Computed properties of Mn8SeTe7 (P3m1)

This crystal was built from Zn8SeTe7 (P3m1; itself made from ZnTe by substitution) by replacing Zn by Mn.

Method
We optimised the atoms and lattice with plane-wave r2SCAN in our DFT code, keeping the symmetry. For comparison we relaxed it with the hybrid HSE06 (our DFT code) and PBEsol (our DFT code).

Computing times, on virtual CPUs of a shared AMD EPYC server
Method | k-points | One run
r2SCAN (our DFT code) | 8×8×1 | 3 min on 2 CPUs
PBEsol (our DFT code) | 8×8×1 | 90 s on 2 CPUs
r2SCAN+rVV10 (our DFT code) | 8×8×1 | 85 s on 4 CPUs
TASK (VASP) | 8×8×1 | not given
HSE06 (our DFT code) | 8×8×1 | 3.4 min on 16 CPUs
PBEsol+DMFT (w2dynamics) | 8×8×1 | not given
One run is the wall time to compute the 16-atom cell from scratch, at fixed geometry with those k-points, plus any analysis of its bands, orbitals and charges, which differs between methods. DMFT's k-points and times are for primitive cells, which can have fewer atoms, and one run covers its bands and all the iterations of its loop.

Spin-orbit coupling is left out of the properties listed below, though the crystal holds Te. The formation energy's elemental references include antiferromagnetic fcc Mn. Bulk Mn8SeTe7 was computed with parallel spins. At its relaxed geometry under PBEsol, the lower of two antiparallel starts ends about 145 meV per magnetic atom lower, so the moment, gap and stability given are not the ground state's.

Structure
The crystal is trigonal (P3m1). Its primitive cell in extended XYZ format, in Å:
16
Lattice="2.2361 0 3.873 -4.4722 0 0 0 -29.176 0" pbc="T T T"
Mn -2.236 -0.097 1.291
Mn 0 -3.811 2.582
Mn -2.236 -7.527 1.291
Mn 0 -10.698 2.582
Mn -2.236 -14.423 1.291
Mn 0 -18.136 2.582
Mn -2.236 -21.848 1.291
Mn 0 -25.561 2.582
Se -2.236 -10.079 1.291
Te -2.236 -2.861 1.291
Te 0 -6.574 2.582
Te 0 -13.475 2.582
Te -2.236 -17.187 1.291
Te 0 -20.9 2.582
Te -2.236 -24.612 1.291
Te 0 -28.325 2.582

Stability
At 0 K, r2SCAN finds no imaginary vibration at the zone centre.

Properties
Property | r2SCAN | HSE06 | PBEsol
Band gap (eV) | 0.76 | 1.52 | 0.00
Formation energy (eV/atom) | −0.586 | −0.742 | 0.128
Spin moment per atom (μB) | 2.50 | 2.50 | 2.46
Volume per atom (Å³) | 31.58 | 32.18 | 29.73

In r2SCAN the valence edge is mainly Te p; the conduction edge is mainly Mn d. Dynamical mean-field theory (PBEsol+DMFT in w2dynamics; U = 6 eV and J = 0.76 eV on Mn d; a static U of 3 eV on Se p and 2 eV on Te p) describes the paramagnet at 600 K. Such results depend on U and J, and a gap is typically 0.6 eV off. The paramagnet is an insulator, whose gap is set by a wide band with few states. It has a gap of about 2.2 eV and unscreened d moments of up to 4.8 μB.